Relaxed structures: RbKNaSb

In RbKNaSb, every Sb atom was replaced by P, As or Bi. Each began in the structure of RbKNaSb, and the atoms and the lattice relaxed within its symmetry.

RbKNaSb (F-43m), relaxed in PBEsol (VASP):
{"group": "F-43m", "cell": {"a": 8.139}, "sites": [["K", "4c", 0.25, 0.25, 0.25], ["Na", "4d", 0.25, 0.25, 0.75], ["Rb", "4a", 0, 0, 0], ["Sb", "4b", 0, 0, 0.5]]}

RbKNaSb (F-43m), relaxed in LDA (GPAW):
{"group": "F-43m", "cell": {"a": 7.946}, "sites": [["K", "4c", 0.25, 0.25, 0.25], ["Na", "4d", 0.25, 0.25, 0.75], ["Rb", "4a", 0, 0, 0], ["Sb", "4b", 0, 0, 0.5]]}

RbKNaSb (F-43m), relaxed in SCAN+rVV10 (VASP):
{"group": "F-43m", "cell": {"a": 8.13}, "sites": [["K", "4c", 0.25, 0.25, 0.25], ["Na", "4d", 0.25, 0.25, 0.75], ["Rb", "4a", 0, 0, 0], ["Sb", "4b", 0, 0, 0.5]]}

RbKNaSb (F-43m), relaxed in PBE0 (VASP):
{"group": "F-43m", "cell": {"a": 8.223}, "sites": [["K", "4c", 0.25, 0.25, 0.25], ["Na", "4d", 0.25, 0.25, 0.75], ["Rb", "4a", 0, 0, 0], ["Sb", "4b", 0, 0, 0.5]]}

RbKNaP (F-43m), unstable to distortion according to a learned potential, relaxed in LDA (GPAW):
{"group": "F-43m", "cell": {"a": 7.454}, "sites": [["K", "4c", 0.25, 0.25, 0.25], ["Na", "4d", 0.25, 0.25, 0.75], ["P", "4b", 0, 0, 0.5], ["Rb", "4a", 0, 0, 0]]}

RbKNaP (F-43m), unstable to distortion according to a learned potential, relaxed in r2SCAN (VASP):
{"group": "F-43m", "cell": {"a": 7.667}, "sites": [["K", "4c", 0.25, 0.25, 0.25], ["Na", "4d", 0.25, 0.25, 0.75], ["P", "4b", 0, 0, 0.5], ["Rb", "4a", 0, 0, 0]]}

RbKNaP (F-43m), unstable to distortion according to a learned potential, relaxed in SCAN+rVV10 (VASP):
{"group": "F-43m", "cell": {"a": 7.61}, "sites": [["K", "4c", 0.25, 0.25, 0.25], ["Na", "4d", 0.25, 0.25, 0.75], ["P", "4b", 0, 0, 0.5], ["Rb", "4a", 0, 0, 0]]}

RbKNaP (F-43m), unstable to distortion according to a learned potential, relaxed in PBE0 (VASP):
{"group": "F-43m", "cell": {"a": 7.693}, "sites": [["K", "4c", 0.25, 0.25, 0.25], ["Na", "4d", 0.25, 0.25, 0.75], ["P", "4b", 0, 0, 0.5], ["Rb", "4a", 0, 0, 0]]}

RbKNaP (F-43m), unstable to distortion according to a learned potential, relaxed in HSE06 (VASP):
{"group": "F-43m", "cell": {"a": 7.699}, "sites": [["K", "4c", 0.25, 0.25, 0.25], ["Na", "4d", 0.25, 0.25, 0.75], ["P", "4b", 0, 0, 0.5], ["Rb", "4a", 0, 0, 0]]}

RbKNaAs (F-43m), unstable to distortion according to a learned potential, relaxed in PBEsol (VASP):
{"group": "F-43m", "cell": {"a": 7.787}, "sites": [["As", "4b", 0, 0, 0.5], ["K", "4c", 0.25, 0.25, 0.25], ["Na", "4d", 0.25, 0.25, 0.75], ["Rb", "4a", 0, 0, 0]]}

RbKNaAs (F-43m), unstable to distortion according to a learned potential, relaxed in LDA (GPAW):
{"group": "F-43m", "cell": {"a": 7.603}, "sites": [["As", "4b", 0, 0, 0.5], ["K", "4c", 0.25, 0.25, 0.25], ["Na", "4d", 0.25, 0.25, 0.75], ["Rb", "4a", 0, 0, 0]]}

RbKNaAs (F-43m), unstable to distortion according to a learned potential, relaxed in r2SCAN (VASP):
{"group": "F-43m", "cell": {"a": 7.819}, "sites": [["As", "4b", 0, 0, 0.5], ["K", "4c", 0.25, 0.25, 0.25], ["Na", "4d", 0.25, 0.25, 0.75], ["Rb", "4a", 0, 0, 0]]}

RbKNaAs (F-43m), unstable to distortion according to a learned potential, relaxed in SCAN+rVV10 (VASP):
{"group": "F-43m", "cell": {"a": 7.758}, "sites": [["As", "4b", 0, 0, 0.5], ["K", "4c", 0.25, 0.25, 0.25], ["Na", "4d", 0.25, 0.25, 0.75], ["Rb", "4a", 0, 0, 0]]}

RbKNaAs (F-43m), unstable to distortion according to a learned potential, relaxed in PBE0 (VASP):
{"group": "F-43m", "cell": {"a": 7.856}, "sites": [["As", "4b", 0, 0, 0.5], ["K", "4c", 0.25, 0.25, 0.25], ["Na", "4d", 0.25, 0.25, 0.75], ["Rb", "4a", 0, 0, 0]]}

RbKNaAs (F-43m), unstable to distortion according to a learned potential, relaxed in HSE06 (VASP):
{"group": "F-43m", "cell": {"a": 7.864}, "sites": [["As", "4b", 0, 0, 0.5], ["K", "4c", 0.25, 0.25, 0.25], ["Na", "4d", 0.25, 0.25, 0.75], ["Rb", "4a", 0, 0, 0]]}

RbKNaBi (F-43m), relaxed in LDA (GPAW):
{"group": "F-43m", "cell": {"a": 8.084}, "sites": [["Bi", "4b", 0, 0, 0.5], ["K", "4c", 0.25, 0.25, 0.25], ["Na", "4d", 0.25, 0.25, 0.75], ["Rb", "4a", 0, 0, 0]]}

RbKNaBi (F-43m), relaxed in r2SCAN (VASP):
{"group": "F-43m", "cell": {"a": 8.345}, "sites": [["Bi", "4b", 0, 0, 0.5], ["K", "4c", 0.25, 0.25, 0.25], ["Na", "4d", 0.25, 0.25, 0.75], ["Rb", "4a", 0, 0, 0]]}

RbKNaBi (F-43m), relaxed in SCAN+rVV10 (VASP):
{"group": "F-43m", "cell": {"a": 8.266}, "sites": [["Bi", "4b", 0, 0, 0.5], ["K", "4c", 0.25, 0.25, 0.25], ["Na", "4d", 0.25, 0.25, 0.75], ["Rb", "4a", 0, 0, 0]]}

RbKNaBi (F-43m), relaxed in PBE0 (VASP):
{"group": "F-43m", "cell": {"a": 8.356}, "sites": [["Bi", "4b", 0, 0, 0.5], ["K", "4c", 0.25, 0.25, 0.25], ["Na", "4d", 0.25, 0.25, 0.75], ["Rb", "4a", 0, 0, 0]]}

RbKNaBi (F-43m), relaxed in HSE06 (VASP):
{"group": "F-43m", "cell": {"a": 8.366}, "sites": [["Bi", "4b", 0, 0, 0.5], ["K", "4c", 0.25, 0.25, 0.25], ["Na", "4d", 0.25, 0.25, 0.75], ["Rb", "4a", 0, 0, 0]]}

RbKNaAs (F-43m), held on the lattice of RbKNaSb, relaxed in PBEsol (VASP):
{"group": "F-43m", "cell": {"a": 8.139}, "sites": [["As", "4b", 0, 0, 0.5], ["K", "4c", 0.25, 0.25, 0.25], ["Na", "4d", 0.25, 0.25, 0.75], ["Rb", "4a", 0, 0, 0]]}

RbKNaAs (F-43m), held on the lattice of RbKNaSb, relaxed in LDA (GPAW):
{"group": "F-43m", "cell": {"a": 7.946}, "sites": [["As", "4b", 0, 0, 0.5], ["K", "4c", 0.25, 0.25, 0.25], ["Na", "4d", 0.25, 0.25, 0.75], ["Rb", "4a", 0, 0, 0]]}

RbKNaAs (F-43m), held on the lattice of RbKNaSb, relaxed in r2SCAN (VASP):
{"group": "F-43m", "cell": {"a": 8.201}, "sites": [["As", "4b", 0, 0, 0.5], ["K", "4c", 0.25, 0.25, 0.25], ["Na", "4d", 0.25, 0.25, 0.75], ["Rb", "4a", 0, 0, 0]]}

RbKNaAs (F-43m), held on the lattice of RbKNaSb, relaxed in SCAN+rVV10 (VASP):
{"group": "F-43m", "cell": {"a": 8.13}, "sites": [["As", "4b", 0, 0, 0.5], ["K", "4c", 0.25, 0.25, 0.25], ["Na", "4d", 0.25, 0.25, 0.75], ["Rb", "4a", 0, 0, 0]]}

RbKNaAs (F-43m), held on the lattice of RbKNaSb, relaxed in PBE0 (VASP):
{"group": "F-43m", "cell": {"a": 8.224}, "sites": [["As", "4b", 0, 0, 0.5], ["K", "4c", 0.25, 0.25, 0.25], ["Na", "4d", 0.25, 0.25, 0.75], ["Rb", "4a", 0, 0, 0]]}

RbKNaAs (F-43m), held on the lattice of RbKNaSb, relaxed in HSE06 (VASP):
{"group": "F-43m", "cell": {"a": 8.231}, "sites": [["As", "4b", 0, 0, 0.5], ["K", "4c", 0.25, 0.25, 0.25], ["Na", "4d", 0.25, 0.25, 0.75], ["Rb", "4a", 0, 0, 0]]}
